Relaxed structures: ZnSiAsP

In ZnSiAsP, every Zn atom was replaced by Be, Mg or Cd. Each began in the structure of ZnSiAsP, and the atoms and the lattice relaxed within its symmetry.

ZnSiAsP (I212121), relaxed in optB86b-vdW (VASP):
{"group": "I2_12_12_1", "cell": {"a": 5.489, "b": 5.536, "c": 10.763}, "sites": [["As", "4a", 0.2423, 0, 0.25], ["P", "4b", 0.25, 0.4805, 0], ["Si", "4c", 0, 0.25, 0.1212], ["Zn", "4c", 0, 0.25, 0.6166]]}

MgSiAsP (I212121), relaxed in optB86b-vdW (VASP):
{"group": "I2_12_12_1", "cell": {"a": 5.793, "b": 5.883, "c": 10.462}, "sites": [["As", "4a", 0.2194, 0, 0.25], ["Mg", "4c", 0, 0.25, 0.6159], ["P", "4b", 0.25, 0.456, 0], ["Si", "4c", 0, 0.25, 0.1208]]}

CdSiAsP (I212121), relaxed in optB86b-vdW (VASP):
{"group": "I2_12_12_1", "cell": {"a": 5.772, "b": 5.866, "c": 10.777}, "sites": [["As", "4a", 0.2145, 0, 0.25], ["Cd", "4c", 0, 0.25, 0.6165], ["P", "4b", 0.25, 0.4526, 0], ["Si", "4c", 0, 0.25, 0.1206]]}

CdSiAsP (I212121), held on the lattice of ZnSiAsP, relaxed in r2SCAN (our DFT code):
{"group": "I2_12_12_1", "cell": {"a": 5.468, "b": 5.506, "c": 10.703}, "sites": [["As", "4a", 0.216, 0, 0.25], ["Cd", "4c", 0, 0.25, 0.6155], ["P", "4b", 0.25, 0.4535, 0], ["Si", "4c", 0, 0.25, 0.1218]]}

CdSiAsP (I212121), held on the lattice of ZnSiAsP, relaxed in PBEsol (our DFT code):
{"group": "I2_12_12_1", "cell": {"a": 5.444, "b": 5.485, "c": 10.687}, "sites": [["As", "4a", 0.2195, 0, 0.25], ["Cd", "4c", 0, 0.25, 0.6146], ["P", "4b", 0.25, 0.4554, 0], ["Si", "4c", 0, 0.25, 0.122]]}

CdSiAsP (I212121), held on the lattice of ZnSiAsP, relaxed in optB86b-vdW (VASP):
{"group": "I2_12_12_1", "cell": {"a": 5.489, "b": 5.536, "c": 10.763}, "sites": [["As", "4a", 0.2185, 0, 0.25], ["Cd", "4c", 0, 0.25, 0.6146], ["P", "4b", 0.25, 0.4536, 0], ["Si", "4c", 0, 0.25, 0.1216]]}
